Relaxed structures: Hf4MoGe3

In Hf4MoGe3, one Ge atom in 12 (next to 2 Ge and 8 Hf) was replaced by Si or Zn. All runs used one cell of 32 atoms, in which the atoms and the lattice relaxed.

Hf4MoGe3 (C2/c), relaxed in r2SCAN:
{"group": "C2/c", "cell": {"a": 11.672, "b": 10.413, "c": 5.276, "beta": 116.85}, "sites": [["Ge", "4e", 0, 0, 0.75], ["Ge", "8f", 0.1576, 0.3423, 0.1576], ["Hf", "8f", 0.0786, 0.22, 0.5786], ["Hf", "8f", 0.2201, 0.0785, 0.22], ["Mo", "4e", 0, 0.5, 0.75]]}

Hf4MoGe3 (C2/c), relaxed in PBEsol:
{"group": "C2/c", "cell": {"a": 11.601, "b": 10.357, "c": 5.226, "beta": 116.77}, "sites": [["Ge", "4e", 0, 0, 0.25], ["Ge", "8f", 0.1575, 0.3424, 0.1575], ["Hf", "8f", 0.0786, 0.2201, 0.5787], ["Hf", "8f", 0.2202, 0.0785, 0.2202], ["Mo", "4e", 0, 0.5, 0.75]]}

Si substituting for Ge (next to 2 Ge and 8 Hf) in Hf4MoGe3 (C2/c), 1 in 12, relaxed in r2SCAN:
32
Lattice="5.2023 -5.2022 2.6322 5.2023 5.2022 -2.6322 0 0.0011 10.531" pbc="T T T"
Hf 2.29 0.818 0.003
Ge 6.841 1.636 -0.005
Hf 4.388 2.928 0.021
Mo 5.202 -0.002 1.315
Hf 4.383 -2.912 2.636
Ge 6.842 -1.641 2.627
Ge 3.569 1.635 2.635
Hf 6.024 2.927 2.613
Hf 2.273 -0.816 2.651
Hf 8.128 0.818 2.654
Si 0 0 3.949
Mo 5.209 0 3.949
Ge 5.202 5.2 3.92
Ge 5.202 -5.199 3.978
Hf 8.128 -0.818 5.244
Hf 2.273 0.817 5.247
Hf 6.024 -2.926 5.286
Ge 3.569 -1.634 5.264
Ge 6.842 1.642 5.271
Hf 4.383 2.913 5.262
Mo 5.202 0.003 6.583
Hf 4.388 -2.927 7.877
Ge 6.841 -1.635 7.903
Hf 2.29 -0.817 7.895
Hf 8.117 0.818 7.894
Ge 3.557 1.643 7.897
Hf 6.015 2.915 7.904
Ge 0 0.001 9.215
Mo 5.197 0.001 9.215
Hf 6.015 -2.913 10.525
Ge 3.557 -1.641 10.532
Hf 8.117 -0.816 10.536

Si substituting for Ge (next to 2 Ge and 8 Hf) in Hf4MoGe3 (C2/c), 1 in 12, relaxed in PBEsol:
32
Lattice="5.1746 -5.1747 2.6081 5.1746 5.1747 -2.6081 0 0.0003 10.4331" pbc="T T T"
Hf 2.279 0.814 0.003
Ge 6.804 1.626 -0.005
Hf 4.364 2.91 0.019
Mo 5.175 -0.003 1.303
Hf 4.359 -2.896 2.612
Ge 6.805 -1.631 2.603
Hf 2.263 -0.813 2.625
Hf 8.083 0.815 2.628
Ge 3.551 1.625 2.61
Hf 5.992 2.909 2.589
Ge 5.174 -5.172 3.94
Si 0 0 3.912
Mo 5.18 0 3.912
Ge 5.174 5.173 3.885
Hf 5.992 -2.909 5.236
Ge 3.551 -1.625 5.215
Hf 8.083 -0.814 5.197
Hf 2.263 0.813 5.199
Ge 6.805 1.632 5.222
Hf 4.359 2.896 5.213
Mo 5.175 0.003 6.522
Hf 4.364 -2.91 7.806
Ge 6.804 -1.626 7.83
Hf 2.279 -0.814 7.822
Hf 8.073 0.813 7.821
Ge 3.539 1.633 7.824
Hf 5.983 2.898 7.83
Ge 0 0 9.129
Mo 5.169 0 9.129
Hf 5.983 -2.897 10.428
Ge 3.539 -1.632 10.434
Hf 8.073 -0.813 10.437

Zn substituting for Ge (next to 2 Ge and 8 Hf) in Hf4MoGe3 (C2/c), 1 in 12, relaxed in r2SCAN:
32
Lattice="5.2119 -5.2122 2.6337 5.2119 5.2122 -2.6337 0 -0.0011 10.5326" pbc="T T T"
Ge 5.212 5.207 -1.265
Hf 2.287 0.819 -0.001
Ge 6.85 1.638 0.001
Hf 4.384 2.909 0.004
Mo 5.212 -0.001 1.315
Hf 4.389 -2.928 2.634
Ge 6.851 -1.64 2.634
Hf 2.302 -0.832 2.637
Hf 8.125 0.825 2.631
Ge 3.573 1.636 2.631
Hf 6.038 2.913 2.634
Zn 0.001 0 3.95
Mo 5.209 0 3.95
Hf 6.038 -2.914 5.266
Ge 3.573 -1.637 5.269
Hf 8.125 -0.826 5.268
Hf 2.302 0.831 5.262
Ge 6.851 1.639 5.266
Hf 4.389 2.927 5.266
Mo 5.212 0 6.585
Hf 4.384 -2.909 7.895
Ge 6.85 -1.639 7.899
Hf 2.287 -0.819 7.9
Hf 8.135 0.823 7.907
Ge 3.573 1.641 7.902
Hf 6.036 2.921 7.892
Ge 5.212 -5.208 9.165
Ge 0.001 -0.001 9.216
Mo 5.213 -0.001 9.216
Hf 6.036 -2.923 10.54
Ge 3.573 -1.643 10.53
Hf 8.135 -0.825 10.525

Zn substituting for Ge (next to 2 Ge and 8 Hf) in Hf4MoGe3 (C2/c), 1 in 12, relaxed in PBEsol:
32
Lattice="5.1832 -5.1833 2.6084 5.1832 5.1833 -2.6084 0 -0.0004 10.433" pbc="T T T"
Ge 5.184 5.178 -1.252
Hf 2.276 0.813 0
Ge 6.81 1.628 -0.001
Hf 4.358 2.89 0.006
Mo 5.183 -0.002 1.303
Hf 4.365 -2.911 2.61
Ge 6.812 -1.63 2.608
Hf 2.293 -0.828 2.613
Hf 8.077 0.821 2.607
Ge 3.556 1.626 2.605
Hf 6.006 2.895 2.609
Zn 0.001 0 3.912
Mo 5.181 0 3.912
Hf 6.006 -2.895 5.216
Ge 3.556 -1.627 5.219
Hf 8.077 -0.821 5.218
Hf 2.293 0.828 5.212
Ge 6.812 1.63 5.217
Hf 4.365 2.91 5.215
Mo 5.183 0.002 6.522
Hf 4.358 -2.89 7.819
Ge 6.81 -1.628 7.825
Hf 2.276 -0.813 7.825
Hf 8.088 0.819 7.831
Ge 3.554 1.632 7.828
Hf 6.003 2.904 7.819
Ge 5.184 -5.178 9.076
Ge 0.001 0 9.129
Mo 5.184 0 9.129
Hf 6.003 -2.905 10.439
Ge 3.554 -1.633 10.43
Hf 8.088 -0.82 10.427
